Computed properties of Rb2MoO4 (Fd-3m)

This crystal was modelled from Na2MoO4 (Fd-3m) by replacing Na by Rb.

Method
VASP relaxed the cell in PBEsol, with PBE PAW potentials (O, Rb_sv, Mo_sv), a 520 eV cutoff, Gaussian smearing of 0.02 eV. That geometry also served for the hybrid HSE06@PBE (GPAW). A copy was also relaxed with the machine-learned potential PET-OMAD-S and LDA (Quantum ESPRESSO).

Computing times, on virtual CPUs of a shared server
Method | k-points | One run
PBEsol (VASP) | 5×5×5 | not given
LDA (Quantum ESPRESSO) | 5×5×5 | not given
r2SCAN (GPAW) | 5×5×5 | 19 min on 8 CPUs
HSE06@PBE (GPAW) | 3×3×3 | 3.9 min on 6 CPUs
PET-OMAD-S | n/a | under 1 s on 1 CPU
One run is the wall time to compute the 14-atom cell from scratch, at fixed geometry with those k-points, plus any analysis of its bands, orbitals and charges, which differs between methods.

In PBEsol, the conduction edge lies off the points of symmetry and was only roughly located, which at times puts the electron mass 10% or more off.

Properties
Property | Method and value
Band gap (eV) | PBEsol gives 4.55, HSE06@PBE gives 6.35, LDA gives 4.59
Formation energy (eV/atom) | PBEsol gives −2.105, LDA gives −2.306
Volume per atom (Å³) | PBEsol gives 19.31, PET-OMAD-S gives 19.32, LDA gives 18.15
Mean static permittivity | PBEsol gives 7.0
Bulk modulus (GPa) | PBEsol gives 39, PET-OMAD-S gives 35
Harmonic-mean electron mass (m_e) | PBEsol gives 3.287, LDA gives 3.052

In PBEsol the gap is indirect; the valence edge is mainly O p; the conduction edge is mainly Mo d and O p.

Experiment
A sample of this composition has been made, with a cell that fits Pnma (Shigematsu et al., 2011).

Stability
At 0 K, PBEsol finds no imaginary vibration at the zone centre.

Structure
{"space_group": "Fd-3m (No. 227, origin choice 1)", "abc_angstrom": [10.264, 10.264, 10.264], "angles": [90, 90, 90], "sites": [["O", "32e", 0.15, 0.15, 0.35], ["Rb", "16d", 0.125, 0.125, 0.625], ["Mo", "8a", 0, 0, 0]]}

Rb has 6 O at 2.85 Å; Mo has 4 O at 1.78 Å.